Relaxed structures: Co3Ir

In Co3Ir, one Ir atom in 6 was replaced by Cu, Zn or Pd. All runs used one cell of 24 atoms, in which the atoms and the lattice relaxed.

Co3Ir (P63/mmc), spin-polarized, relaxed in PBE (VASP):
{"group": "P6_3/mmc", "cell": {"a": 5.139, "c": 4.122}, "sites": [["Co", "6h", 0.1632, 0.3263, 0.75], ["Ir", "2c", "1/3", "2/3", 0.25]]}

Cu substituting for Ir in Co3Ir (P63/mmc), 1 in 6, spin-polarized, relaxed in PBE (VASP):
{"group": "R32", "cell": {"a": 8.882, "c": 12.349}, "sites": [["Co", "9d", 0, 0.1709, 0], ["Co", "9e", 0, 0.4951, 0.5], ["Co", "18f", 0.0002, 0.1701, 0.3334], ["Co", "18f", 0.0023, 0.4963, 0.1665], ["Cu", "3b", 0, 0, 0.5], ["Ir", "6c", 0, 0, 0.1668], ["Ir", "9d", 0, 0.6662, 0]]}

Zn substituting for Ir in Co3Ir (P63/mmc), 1 in 6, spin-polarized, relaxed in PBE (VASP):
{"group": "R32", "cell": {"a": 8.887, "c": 12.38}, "sites": [["Co", "9d", 0, 0.4956, 0], ["Co", "9e", 0, 0.1709, 0.5], ["Co", "18f", 0, 0.1706, 0.832], ["Co", "18f", 0.0007, 0.4961, 0.6669], ["Ir", "6c", 0, 0, 0.3333], ["Ir", "9e", 0, 0.6658, 0.5], ["Zn", "3a", 0, 0, 0]]}

Pd substituting for Ir in Co3Ir (P63/mmc), 1 in 6, spin-polarized, relaxed in PBE (VASP):
{"group": "R32", "cell": {"a": 8.927, "c": 12.376}, "sites": [["Co", "9d", 0, 0.17, 0], ["Co", "9e", 0, 0.4964, 0.5], ["Co", "18f", 0.0003, 0.1729, 0.6679], ["Co", "18f", 0.0013, 0.4953, 0.8334], ["Ir", "6c", 0, 0, 0.1672], ["Ir", "9d", 0, 0.6661, 0], ["Pd", "3b", 0, 0, 0.5]]}
